Relaxed structures: MgLaCuGa2

Films of MgLaCuGa2 with (100) faces were cut to different thicknesses. Each has the bulk's composition, and bare surfaces. The in-plane lattice was held at the bulk's, and all atoms relaxed.

MgLaCuGa2 (I-4m2), relaxed in PBEsol:
{"group": "I-4m2", "cell": {"a": 4.278, "c": 10.857}, "sites": [["Cu", "2c", 0, 0.5, 0.25], ["Ga", "4e", 0, 0, 0.3863], ["La", "2a", 0, 0, 0], ["Mg", "2d", 0, 0.5, 0.75]]}

The (100) surface of MgLaCuGa2 (I-4m2), 4.3 Å film, relaxed in r2SCAN:
10
Lattice="10.9195 0 0 0 4.3246 0 0 0 15.1328" pbc="T T F"
Mg 2.558 0 5.686
Ga 0.884 2.162 6.215
La 6.004 2.162 6.772
Ga 9.444 2.162 7.213
Cu 2.949 2.162 7.445
Cu 8.409 0 7.688
Ga 3.984 0 7.92
La 0.544 0 8.361
Ga 6.344 0 8.918
Mg 8.018 2.162 9.447

The (100) surface of MgLaCuGa2 (I-4m2), 4.3 Å film, relaxed in PBEsol:
10
Lattice="10.8561 0 0 0 4.278 0 0 0 15.1328" pbc="T T F"
Mg 2.65 0 5.703
Ga 0.899 2.139 6.153
La 5.916 2.139 6.867
Ga 9.356 2.139 7.085
Cu 2.891 2.139 7.515
Cu 8.319 0 7.618
Ga 3.928 0 8.048
La 0.488 0 8.266
Ga 6.327 0 8.98
Mg 8.078 2.139 9.43

The (100) surface of MgLaCuGa2 (I-4m2), 6.4 Å film, relaxed in r2SCAN:
15
Lattice="10.9195 0 0 0 4.3246 0 0 0 17.2656" pbc="T T F"
Ga 9.49 2.162 6.345
Mg 2.704 0 6.442
La 5.638 2.162 6.59
Cu 8.303 0 6.758
Ga 1.154 2.162 6.811
Ga 4.222 0 8.633
Ga 6.695 0 8.633
La 10.802 0 8.633
Cu 2.88 2.162 8.633
Mg 8.178 2.162 8.633
Cu 8.303 0 10.508
Ga 1.154 2.162 10.455
La 5.638 2.162 10.676
Mg 2.704 0 10.824
Ga 9.49 2.162 10.92

The (100) surface of MgLaCuGa2 (I-4m2), 6.4 Å film, relaxed in PBEsol:
15
Lattice="10.8561 0 0 0 4.278 0 0 0 17.2656" pbc="T T F"
Ga 9.405 2.139 6.306
Mg 2.692 0 6.487
La 5.64 2.139 6.61
Cu 8.235 0 6.734
Ga 1.114 2.139 6.87
Ga 4.241 0 8.633
Ga 6.685 0 8.633
La 10.689 0 8.633
Cu 2.899 2.139 8.633
Mg 8.162 2.139 8.633
Ga 1.114 2.139 10.396
Cu 8.235 0 10.532
La 5.64 2.139 10.656
Mg 2.692 0 10.778
Ga 9.405 2.139 10.959

The (100) surface of MgLaCuGa2 (I-4m2), 8.5 Å film, relaxed in r2SCAN:
20
Lattice="10.9195 0 0 0 4.3246 0 0 0 19.3985" pbc="T T F"
Mg 2.485 0 6.543
Ga 9.288 2.162 6.557
La 6.14 2.162 6.725
Ga 0.916 2.162 6.822
Cu 8.207 0 6.978
Ga 4.475 0 8.196
Cu 2.944 2.162 8.285
La 10.604 0 8.643
Ga 6.794 0 9.046
Mg 8.206 2.162 9.259
Mg 2.746 0 10.14
Ga 1.334 2.162 10.352
La 5.144 2.162 10.755
Cu 8.404 0 11.113
Ga 9.934 2.162 11.203
Cu 2.747 2.162 12.421
Ga 6.376 0 12.577
La 0.681 0 12.673
Ga 3.828 0 12.842
Mg 7.945 2.162 12.855

The (100) surface of MgLaCuGa2 (I-4m2), 8.5 Å film, relaxed in PBEsol:
20
Lattice="10.8561 0 0 0 4.278 0 0 0 19.3985" pbc="T T F"
Mg 2.474 0 6.553
Ga 9.226 2.139 6.602
La 6.11 2.139 6.768
Ga 0.913 2.139 6.909
Cu 8.129 0 7.032
Ga 4.468 0 8.2
Cu 2.987 2.139 8.278
La 10.508 0 8.656
Ga 6.742 0 9.115
Mg 8.152 2.139 9.285
Mg 2.724 0 10.113
Ga 1.314 2.139 10.283
La 5.08 2.139 10.743
Cu 8.415 0 11.121
Ga 9.896 2.139 11.198
Cu 2.701 2.139 12.366
Ga 6.341 0 12.489
La 0.682 0 12.631
Ga 3.798 0 12.796
Mg 7.902 2.139 12.846
